Relaxed structures: AlBNP

One point defect at a time was put into AlBNP: B vacancy; P vacancy; O interstitial. The perfect cell has 64 atoms. Its lattice was held, and the atoms relaxed.

AlBNP (R3m), relaxed in r2SCAN+D3(BJ):
{"group": "R3m", "cell": {"a": 3.152, "c": 15.845}, "sites": [["Al", "3a", 0, 0, 0.5771], ["B", "3a", 0, 0, 0.047], ["N", "3a", 0, 0, 0.9462], ["P", "3a", 0, 0, 0.427]]}

AlBNP (R3m), relaxed in rVV10:
{"group": "R3m", "cell": {"a": 3.188, "c": 16.019}, "sites": [["Al", "3a", 0, 0, 0.5766], ["B", "3a", 0, 0, 0.0473], ["N", "3a", 0, 0, 0.9467], ["P", "3a", 0, 0, 0.4268]]}

A neutral B vacancy in AlBNP (R3m), 64-atom cell, spin-polarized, relaxed in r2SCAN+D3(BJ):
{"group": "R3m", "cell": {"a": 12.609, "c": 15.845}, "sites": [["Al", "3a", 0, 0, 0.0366], ["Al", "9b", 0.0006, 0.5003, 0.0363], ["Al", "9b", 0.0835, 0.1669, 0.7028], ["Al", "9b", 0.1625, 0.0812, 0.3692], ["Al", "18c", 0.0001, 0.2502, 0.0365], ["B", "9b", 0.0831, 0.1661, 0.1725], ["B", "9b", 0.1674, 0.3347, 0.8381], ["B", "9b", 0.1675, 0.0837, 0.839], ["B", "18c", 0.0869, 0.4189, 0.1711], ["N", "3a", 0, 0, 0.3898], ["N", "9b", 0.0001, 0.5001, 0.4055], ["N", "9b", 0.0833, 0.1667, 0.0718], ["N", "9b", 0.1669, 0.0835, 0.7389], ["N", "18c", 0.0834, 0.4167, 0.0722], ["P", "3a", 0, 0, 0.8864], ["P", "9b", 0.0007, 0.5003, 0.886], ["P", "9b", 0.0829, 0.1657, 0.5548], ["P", "9b", 0.1682, 0.0841, 0.2192], ["P", "18c", 0.0838, 0.4162, 0.5533]]}

A neutral B vacancy in AlBNP (R3m), 64-atom cell, spin-polarized, relaxed in rVV10:
{"group": "R3m", "cell": {"a": 12.752, "c": 16.019}, "sites": [["Al", "3a", 0, 0, 0.0362], ["Al", "9b", 0.0005, 0.5003, 0.0357], ["Al", "9b", 0.0836, 0.1672, 0.7024], ["Al", "9b", 0.1623, 0.0812, 0.3688], ["Al", "18c", 0.0002, 0.2502, 0.0361], ["B", "9b", 0.0831, 0.1661, 0.1728], ["B", "9b", 0.1674, 0.0837, 0.8392], ["B", "9b", 0.1674, 0.3349, 0.8383], ["B", "18c", 0.0865, 0.4185, 0.1713], ["N", "3a", 0, 0, 0.3896], ["N", "9b", 0.0833, 0.1667, 0.0722], ["N", "9b", 0.1667, 0.3334, 0.7393], ["N", "9b", 0.1668, 0.0834, 0.7392], ["N", "18c", 0.0833, 0.4166, 0.0726], ["P", "3a", 0, 0, 0.8862], ["P", "9b", 0.0006, 0.5003, 0.8857], ["P", "9b", 0.084, 0.1681, 0.5547], ["P", "9b", 0.1682, 0.0841, 0.2191], ["P", "18c", 0.0839, 0.4166, 0.5531]]}

A neutral P vacancy in AlBNP (R3m), 64-atom cell, spin-polarized, relaxed in r2SCAN+D3(BJ):
{"group": "R3m", "cell": {"a": 12.609, "c": 15.845}, "sites": [["Al", "3a", 0, 0, 0.2786], ["Al", "9b", 0.0011, 0.5005, 0.2854], ["Al", "9b", 0.0836, 0.1673, 0.9527], ["Al", "9b", 0.1669, 0.0835, 0.6195], ["Al", "18c", 0, 0.2487, 0.2862], ["B", "3a", 0, 0, 0.7561], ["B", "9b", 0.0829, 0.1658, 0.4226], ["B", "9b", 0.167, 0.3339, 0.0889], ["B", "9b", 0.1781, 0.0891, 0.0847], ["B", "18c", 0.0004, 0.2506, 0.7559], ["N", "3a", 0, 0, 0.6556], ["N", "9b", 0.083, 0.1661, 0.3223], ["N", "9b", 0.1654, 0.0827, 0.9899], ["N", "9b", 0.1667, 0.3335, 0.9885], ["N", "18c", 0.0001, 0.2507, 0.6556], ["P", "9b", 0.0008, 0.5004, 0.136], ["P", "9b", 0.0836, 0.1672, 0.803], ["P", "9b", 0.1666, 0.0833, 0.4697], ["P", "18c", 0.0015, 0.2478, 0.1362]]}

A neutral P vacancy in AlBNP (R3m), 64-atom cell, spin-polarized, relaxed in rVV10:
{"group": "R3m", "cell": {"a": 12.752, "c": 16.019}, "sites": [["Al", "3a", 0, 0, 0.2774], ["Al", "9b", 0.0015, 0.5008, 0.2849], ["Al", "9b", 0.0836, 0.1672, 0.9526], ["Al", "9b", 0.1669, 0.0834, 0.6189], ["Al", "18c", 0, 0.2486, 0.2858], ["B", "3a", 0, 0, 0.7564], ["B", "9b", 0.0829, 0.1659, 0.4228], ["B", "9b", 0.1669, 0.3337, 0.0891], ["B", "9b", 0.1813, 0.0906, 0.0845], ["B", "18c", 0.0001, 0.2503, 0.7561], ["N", "3a", 0, 0, 0.656], ["N", "9b", 0.0833, 0.1665, 0.3228], ["N", "9b", 0.1655, 0.0828, 0.9907], ["N", "9b", 0.1667, 0.3334, 0.989], ["N", "18c", 0.0001, 0.2506, 0.656], ["P", "9b", 0.0008, 0.5004, 0.1358], ["P", "9b", 0.0835, 0.1671, 0.8029], ["P", "9b", 0.1666, 0.0833, 0.4694], ["P", "18c", 0.0013, 0.2482, 0.1361]]}

A neutral O interstitial in AlBNP (R3m), 64-atom cell, relaxed in r2SCAN+D3(BJ):
65
Lattice="4.2799 6.3046 4.7778 4.2799 -6.3045 4.7777 6.5519 0 -6.1615" pbc="T T T"
Al 6.3 -1.571 -3.089
Al 6.312 1.567 -3.131
N 8.183 -1.571 -2.786
Al 3.581 -0.013 -2.762
N 8.187 1.591 -2.783
N 5.465 0.007 -2.435
B 8.38 -4.734 -1.201
B 8.385 -1.572 -1.206
B 8.38 1.591 -1.201
B 8.384 4.733 -1.208
B 5.672 -3.157 -0.855
B 5.672 0.014 -0.855
P 10.277 -4.703 -0.666
P 10.292 -1.571 -0.723
P 10.277 1.561 -0.667
P 10.27 4.733 -0.645
B 2.97 1.582 -0.515
P 7.569 -3.156 -0.374
B 3.016 -1.571 -0.42
P 7.569 0.014 -0.375
P 7.552 3.174 -0.363
B 0.256 0.035 -0.068
P 4.896 -1.571 0.021
P 4.864 1.609 -0.02
P 2.178 0.023 0.389
Al 10.601 -1.571 1.602
Al 10.593 1.596 1.646
Al 7.86 -3.167 1.953
N 12.471 -1.571 1.986
Al 7.86 0.024 1.952
N 12.467 1.571 1.995
Al 7.861 3.175 2.016
N 9.751 -3.161 2.24
N 9.751 0.02 2.238
Al 5.153 -1.571 2.342
N 9.746 3.155 2.343
Al 5.165 -4.748 2.36
Al 5.165 1.605 2.359
N 7.019 -1.571 2.589
N 7.042 -4.731 2.68
Al 2.471 -3.156 2.724
Al 2.471 0.014 2.724
N 7.042 1.588 2.679
Al 2.487 3.164 2.701
Al 5.228 4.733 2.801
N 7.11 4.733 2.801
N 4.347 -3.155 3.032
N 4.347 0.013 3.032
N 4.332 3.117 3.154
B 9.948 -3.157 3.803
B 9.948 0.014 3.801
B 7.224 -1.571 4.151
B 7.249 1.58 4.262
P 9.106 -1.571 4.437
P 11.832 -0.012 4.414
B 4.553 -3.148 4.613
B 4.553 0.005 4.613
B 4.536 3.127 4.709
P 9.144 1.552 4.757
P 6.464 -3.136 5.1
P 6.465 -0.007 5.1
P 6.458 3.138 5.167
O 9.301 -1.565 5.936
Al 6.767 -0.002 7.48
N 8.611 0.046 7.934
